Monoclinic Nb4VN5 from first principles

The starting structure is that of NbN (Fm-3m), with 1/5 of the Nb replaced by V in one ordered arrangement.

We optimised the atoms and lattice with plane-wave PBE in our DFT code, keeping the symmetry. We then ran the hybrid HSE06 (our DFT code) on the result. For comparison we relaxed it with the machine-learned potential PET-OMat-S.

Computing times, on virtual CPUs of a shared Intel Xeon (Granite Rapids) server
Method | k-points | Work | Runs | Total CPU time
PBE (our DFT code) | 10×10×10 | 4 cells of 10 atoms, relaxed | 30 | 1.7 h
r2SCAN (our DFT code) | 10×10×10 | 4 cells of 10 atoms, fixed geometry | 14 | 42 min
HSE06 (our DFT code) | 6×6×6 | 4 cells of 10 atoms, fixed geometry | 4 | 2.6 h
PET-OMat-S | n/a | 4 cells of 10 atoms, relaxed, with phonons and elastic constants | 229 | 1.1 min
This crystal was computed as one of a series. A total includes any relaxation, mostly from another method's geometry, and further runs for band edges, spin states, other properties or references, whose cells and meshes can differ.

A machine-learned potential finds that this structure, once disturbed, distorts and gains at least 30 meV per atom. Bulk Nb4VN5 was computed with parallel spins. At its relaxed geometry under PBE, the lower of two antiparallel starts ends about 20 meV per magnetic atom lower, so the moment, gap and stability given are not the ground state's.

{"space_group": "C2/m (No. 12)", "abc_angstrom": [10.247, 3.075, 7.593], "angles": [90, 119.15, 90], "sites": [["N", "4i", 0.1, 0, 0.4204], ["N", "4i", 0.2967, 0, 0.2008], ["N", "2b", 0, 0.5, 0], ["V", "2d", 0, 0.5, 0.5], ["Nb", "4i", 0.6916, 0, 0.2997], ["Nb", "4i", 0.0894, 0, 0.8801]]}

Formation energy (eV/atom): PBE gives −0.954, PET-OMat-S gives −0.933
Spin moment per atom (μB): PBE gives 0.03, HSE06 gives 0.18
Volume per atom (Å³): PBE gives 10.45, PET-OMat-S gives 10.66
Bulk modulus (GPa): PET-OMat-S gives 268

It has no band gap in PBE, and the states at the Fermi level are mainly Nb d and V d. Local-orbital PBE in the program SIESTA disagrees on the formation energy, giving −1.204 eV/atom.

At 0 K, PET-OMat-S finds it unstable, with imaginary vibration at the zone centre (down to 153i cm⁻¹).